Relaxed structures: InGa7P7As

One point defect at a time was put into InGa7P7As: As-on-P antisite (site 3 of 4); As interstitial. The perfect cell has 32 atoms. Its lattice was held, and the atoms relaxed.

InGa7P7As (Cm), relaxed in HSE06:
{"group": "Cm", "cell": {"a": 7.838, "b": 15.688, "c": 5.544, "beta": 90.04}, "sites": [["As", "2a", 0.3857, 0.5, 0.7655], ["Ga", "2a", 0.13, 0, 0.4962], ["Ga", "4b", 0.125, 0.2496, 0.5011], ["Ga", "4b", 0.3707, 0.1273, 0.997], ["Ga", "4b", 0.3791, 0.3698, 0.0071], ["In", "2a", 0.1203, 0.5, 0.4922], ["P", "2a", 0.3641, 0, 0.764], ["P", "4b", 0.123, 0.3675, 0.2348], ["P", "4b", 0.1272, 0.126, 0.2554], ["P", "4b", 0.375, 0.2498, 0.7457]]}

InGa7P7As (Cm), relaxed in PBEsol:
{"group": "Cm", "cell": {"a": 7.801, "b": 15.614, "c": 5.518, "beta": 90.05}, "sites": [["As", "2a", 0.1138, 0, 0.234], ["Ga", "2a", 0.3698, 0.5, 0.5043], ["Ga", "4b", 0.1206, 0.1303, 0.9925], ["Ga", "4b", 0.1297, 0.3726, 0.0032], ["Ga", "4b", 0.3751, 0.2503, 0.4987], ["In", "2a", 0.3798, 0, 0.5081], ["P", "2a", 0.1363, 0.5, 0.2354], ["P", "4b", 0.125, 0.2501, 0.2545], ["P", "4b", 0.3726, 0.3739, 0.7441], ["P", "4b", 0.3771, 0.1327, 0.7661]]}

A neutral As-on-P antisite (site 3 of 4) in InGa7P7As (Cm), 32-atom cell, relaxed in HSE06:
32
Lattice="3.9191 -7.8438 -0.0015 7.8361 0 5.5406 -7.8403 0 5.5465" pbc="T T T"
As 0.885 -0.008 1.299
P 0.985 -3.934 1.41
Ga 2.893 -7.843 2.789
In 6.849 -7.842 2.849
Ga -0.981 -3.914 2.751
Ga 2.945 -3.925 2.759
P 2.928 -5.86 4.116
P -0.991 -1.982 4.114
P -0.975 -5.757 4.227
P -4.893 -2.088 4.233
P 6.866 -5.755 4.253
P 2.945 -2.086 4.251
Ga -2.967 -5.808 5.514
Ga 1.008 -5.795 5.521
Ga 4.859 -5.792 5.51
Ga 8.79 -2.054 5.51
Ga -2.907 -2.049 5.523
Ga 0.94 -2.034 5.511
Ga 8.852 -5.85 5.556
Ga 4.928 -1.994 5.557
As 4.824 -7.836 6.844
As -2.859 0 6.85
P 4.981 0 6.847
P -2.936 -3.931 6.956
P 0.97 -3.913 6.953
P 4.89 -3.91 6.951
Ga -0.982 -3.915 8.313
Ga 2.93 -3.933 8.302
Ga -0.975 -0.001 8.377
In 2.981 -0.002 8.358
P 2.928 -5.861 9.681
P -0.991 -1.985 9.686

A neutral As-on-P antisite (site 3 of 4) in InGa7P7As (Cm), 32-atom cell, relaxed in PBEsol:
32
Lattice="3.9007 -7.8068 -0.0016 7.7992 0 5.5144 -7.8036 0 5.5206" pbc="T T T"
As 0.877 -0.008 1.289
P 0.981 -3.915 1.405
Ga -0.976 -3.898 2.736
Ga 2.931 -3.904 2.745
Ga 2.877 -7.806 2.778
In 6.817 -7.805 2.839
P 2.914 -5.831 4.093
P -0.987 -1.974 4.091
P -0.97 -5.727 4.211
P 6.834 -5.724 4.239
P -4.87 -2.082 4.217
P 2.932 -2.08 4.236
Ga -2.956 -5.778 5.486
Ga 1.006 -5.763 5.495
Ga 4.833 -5.761 5.483
Ga 8.814 -5.821 5.531
Ga -2.89 -2.044 5.497
Ga 0.932 -2.027 5.483
Ga 4.908 -1.986 5.532
Ga 8.746 -2.048 5.482
As 4.798 -7.798 6.809
As -2.842 0 6.814
P 4.96 0 6.811
P -2.922 -3.913 6.925
P 0.965 -3.893 6.922
P 4.866 -3.892 6.92
Ga -0.978 -3.899 8.273
Ga 2.916 -3.913 8.261
Ga -0.971 -0.001 8.342
In 2.969 -0.002 8.32
P 2.913 -5.831 9.633
P -0.988 -1.978 9.638

A neutral As-on-P antisite (site 3 of 4) in InGa7P7As (Cm), 32-atom cell, relaxed in r2SCAN:
32
Lattice="3.9109 -7.8279 -0.0015 7.8197 0 5.5292 -7.824 0 5.5353" pbc="T T T"
As 0.881 -0.008 1.293
P 0.983 -3.925 1.408
Ga -0.979 -3.906 2.746
Ga 2.887 -7.827 2.781
In 6.835 -7.826 2.844
Ga 2.938 -3.917 2.754
P 2.922 -5.848 4.106
P -0.989 -1.978 4.104
P -0.973 -5.741 4.223
P 6.851 -5.739 4.249
P -4.883 -2.089 4.229
P 2.939 -2.087 4.246
Ga -2.963 -5.795 5.503
Ga 1.007 -5.782 5.51
Ga 4.848 -5.779 5.499
Ga 8.835 -5.836 5.544
Ga 8.77 -2.051 5.499
Ga -2.899 -2.047 5.512
Ga 0.937 -2.032 5.5
Ga 4.92 -1.991 5.545
As 4.811 -7.82 6.827
As -2.851 0 6.832
P 4.974 0 6.829
P -2.93 -3.923 6.943
P 0.968 -3.905 6.94
P 4.879 -3.903 6.938
Ga -0.98 -3.907 8.297
Ga 2.924 -3.925 8.285
In 2.975 -0.002 8.342
Ga -0.974 -0.001 8.358
P 2.922 -5.849 9.659
P -0.99 -1.981 9.664

A neutral As interstitial in InGa7P7As (Cm), 32-atom cell, spin-polarized, relaxed in HSE06:
33
Lattice="3.9191 -7.8438 -0.0015 7.8361 0 5.5406 -7.8403 0 5.5465" pbc="T T T"
As 1.015 -0.05 1.16
P 0.965 -3.944 1.442
Ga 3.048 -7.83 2.643
Ga -1.065 -3.737 2.652
In 6.879 -7.809 2.826
Ga 2.905 -3.868 2.794
P 3.192 -5.872 3.97
P -1.309 -5.524 4.111
P -0.98 -1.891 4.1
P 6.902 -5.74 4.243
P -4.85 -2.123 4.241
P 6.85 -1.976 4.25
P 2.888 -2.025 4.264
As 1.527 -7.178 5.146
Ga -3.155 -5.812 5.499
Ga 4.935 -5.763 5.522
Ga 0.912 -1.833 5.53
Ga 8.828 -5.833 5.565
Ga 0.41 -5.224 5.584
Ga -2.879 -2.212 5.56
Ga 4.866 -1.896 5.55
P 8.932 -7.791 6.863
P 4.83 -3.828 6.87
As 4.945 -7.727 6.954
P -2.991 -4.028 7
P 0.874 -3.618 7.088
P -2.768 -0.464 7.147
Ga 2.931 -3.929 8.278
Ga -1.084 -3.849 8.403
Ga -0.891 -0.059 8.431
In 7.088 -7.753 8.567
P 2.818 -5.865 9.633
Ga 1.004 -2.138 11.042

A neutral As interstitial in InGa7P7As (Cm), 32-atom cell, spin-polarized, relaxed in PBEsol:
33
Lattice="3.9007 -7.8068 -0.0016 7.7992 0 5.5144 -7.8036 0 5.5206" pbc="T T T"
As 1.04 -0.053 1.12
P 0.953 -3.933 1.444
Ga 3.069 -7.79 2.601
Ga -1.068 -3.69 2.634
In 6.876 -7.761 2.79
Ga 2.866 -3.857 2.81
P 3.161 -5.869 3.981
P -1.327 -5.467 4.087
P -0.982 -1.852 4.08
P 6.864 -5.711 4.226
P -4.821 -2.128 4.223
P 2.868 -2.002 4.24
P 6.814 -1.964 4.231
As 1.472 -7.162 5.084
Ga -3.162 -5.779 5.467
Ga 8.779 -5.808 5.544
Ga 4.915 -5.739 5.511
Ga -2.859 -2.254 5.536
Ga 4.835 -1.88 5.517
Ga 0.901 -1.812 5.5
Ga 0.386 -5.182 5.566
P 8.902 -7.755 6.83
P 4.802 -3.804 6.829
As 4.962 -7.69 6.938
P -2.998 -4.036 7
P 0.866 -3.581 7.062
P -2.714 -0.485 7.101
Ga 2.914 -3.911 8.229
Ga -1.083 -3.831 8.368
Ga -0.855 -0.055 8.397
In 7.088 -7.705 8.562
P 2.786 -5.836 9.577
Ga 1.001 -2.152 10.982

A neutral As interstitial in InGa7P7As (Cm), 32-atom cell, spin-polarized, relaxed in r2SCAN:
33
Lattice="3.9109 -7.8279 -0.0015 7.8197 0 5.5292 -7.824 0 5.5353" pbc="T T T"
As 1.02 -0.049 1.146
P 0.962 -3.939 1.442
Ga 3.052 -7.817 2.626
Ga -1.065 -3.725 2.645
In 6.872 -7.791 2.818
Ga 2.895 -3.865 2.795
P 3.19 -5.866 3.959
P -1.318 -5.498 4.106
P -0.976 -1.884 4.088
P 6.887 -5.725 4.241
P -4.839 -2.13 4.236
P 6.836 -1.973 4.241
P 2.88 -2.025 4.258
As 1.512 -7.147 5.129
Ga -3.158 -5.796 5.487
Ga 4.924 -5.752 5.514
Ga -2.869 -2.217 5.549
Ga 8.825 -2.139 5.484
Ga 4.855 -1.894 5.538
Ga 0.91 -1.827 5.52
Ga 8.81 -5.822 5.554
Ga 0.394 -5.204 5.577
P 8.919 -7.777 6.843
As 4.943 -7.711 6.943
P 4.818 -3.821 6.855
P -2.99 -4.023 6.993
P 0.868 -3.609 7.075
P -2.752 -0.465 7.125
Ga 2.921 -3.923 8.258
Ga -1.082 -3.843 8.389
Ga -0.884 -0.061 8.413
In 7.087 -7.733 8.565
P 2.807 -5.856 9.609
